Relaxed structures: IrPtO4

In IrPtO4, one O atom in 16 (next to 1 Ir and 2 Pt) was replaced by N, P or Cl. All runs used one cell of 24 atoms, in which the atoms and the lattice relaxed.

N substituting for O (next to 1 Ir and 2 Pt) in IrPtO4 (P-421m), 1 in 16, relaxed in PBE (VASP):
24
Lattice="-4.5606 4.5606 -0.0049 -4.5851 -4.5851 0 4.5763 0.0088 6.3827" pbc="T T T"
O -3.673 -1.467 0.8
Pt -6.858 -0.02 0.813
Pt -2.304 0.012 0.765
O -0.826 1.38 0.8
O -5.492 1.46 0.81
O -3.752 3.2 0.81
O -3.191 -3.687 2.425
Ir -4.585 -2.293 2.39
O -5.985 -0.893 2.42
O -1.4 -0.892 2.412
O -3.175 0.882 2.387
Ir -4.568 2.276 2.394
O -0.871 -3.194 3.98
O -3.696 -1.395 3.96
O 0.901 -1.421 3.98
Ir -2.279 -0.014 3.973
Ir 2.259 0.033 4.035
O -0.898 1.404 3.96
Pt 0.008 -2.301 5.579
O -1.414 -0.879 5.575
O -3.14 0.848 5.567
N 1.437 0.856 5.55
Pt 0.061 2.231 5.578
O -1.393 3.685 5.572

P substituting for O (next to 1 Ir and 2 Pt) in IrPtO4 (P-421m), 1 in 16, relaxed in PBE (VASP):
24
Lattice="-4.6906 4.6906 0.0071 -4.5773 -4.5773 0 4.6289 -0.0516 6.4838" pbc="T T T"
O -3.651 -1.499 0.836
Pt -6.95 0.084 0.81
O -0.79 1.362 0.836
Pt -2.317 0.028 0.872
O -5.639 1.613 0.861
O -3.901 3.35 0.861
O -3.166 -3.7 2.435
Ir -4.605 -2.261 2.416
O -6.01 -0.856 2.371
O -1.361 -0.928 2.549
O -3.217 0.928 2.462
Ir -4.649 2.361 2.463
O -0.769 -3.271 4.018
O 0.982 -1.52 4.018
O -3.77 -1.312 4.012
Ir 2.305 -0.016 4.004
O -0.976 1.481 4.012
Ir -2.307 0.018 4.06
Pt 0.058 -2.347 5.664
O -1.415 -0.874 5.664
O 3.137 -0.848 5.664
O -3.198 0.909 5.654
P 1.361 0.928 5.656
Pt -0.131 2.419 5.687

Cl substituting for O (next to 1 Ir and 2 Pt) in IrPtO4 (P-421m), 1 in 16, relaxed in PBE (VASP):
24
Lattice="-4.711 4.711 -0.0039 -4.5663 -4.5663 0 4.6414 -0.075 6.5026" pbc="T T T"
Pt -6.964 0.115 0.786
O -5.614 1.604 0.827
O -3.887 3.331 0.827
O -3.667 -1.466 0.858
Pt -2.263 -0.02 0.938
O -0.817 1.384 0.858
O -3.147 -3.702 2.426
Ir -4.59 -2.259 2.433
O -6.01 -0.84 2.371
Ir -4.656 2.372 2.443
O -3.218 0.935 2.499
O -1.358 -0.925 2.551
Ir 2.36 -0.076 3.947
O -0.792 -3.254 4.007
O 0.971 -1.491 4.007
O -3.761 -1.311 4.034
O -0.972 1.478 4.034
Ir -2.316 0.033 4.091
Pt 0.054 -2.338 5.683
O -1.417 -0.866 5.673
O 3.156 -0.873 5.657
O -3.209 0.926 5.67
Cl 1.374 0.91 5.694
Pt -0.178 2.462 5.671
